Crystal record: In3PAsSb (Cm)

The starting structure is that of InP (F-43m), with 1/3 of the P replaced by As and 1/3 of the P replaced by Sb in one ordered arrangement.

Method
VASP relaxed the cell in PBE, with PBE PAW potentials (P, As, In_d, Sb), a 450 eV cutoff, Gaussian smearing of 0.02 eV. A copy was also relaxed with the machine-learned potential PET-OMat-S.

Computing times, on virtual CPUs of a shared server
Method | k-points | One run
PBE (VASP) | 6×6×4 | 3.4 min on 8 CPUs
PET-OMat-S | n/a | under 1 s on 1 CPU
One run is the wall time to compute the 12-atom cell from scratch, at fixed geometry with those k-points, plus any analysis of its bands, orbitals and charges, which differs between methods.

The formation energy's elemental references include orthorhombic P.

Structure
The crystal is monoclinic, Cm (No. 8), with a = 22.997 Å, b = 4.428 Å, c = 7.682 Å, β = 109.4°. Its sites are P 2a (0.1225, 0, 0.119), 2a (0.4588, 0, 0.124); As 2a (0.7929, 0, 0.130), 2a (0.9603, 0, 0.629); In 2a (0.9999, 0, 0.007), 2a (0.4940, 0, 0.486), 2a (0.6669, 0, 0.019), 2a (0.8387, 0, 0.496), 2a (0.1630, 0, 0.474), 2a (0.3374, 0, 0.016); Sb 2a (0.6233, 0, 0.626), 2a (0.2923, 0, 0.626).

Properties
Property | PBE | PET-OMat-S
Formation energy (eV/atom) | −0.159 | −0.156
Volume per atom (Å³) | 30.75 | 30.80
Bulk modulus (GPa) | n/a | 45

It has no band gap in PBE.

Stability
At 0 K, PET-OMat-S finds no imaginary vibration in a supercell of 24 atoms.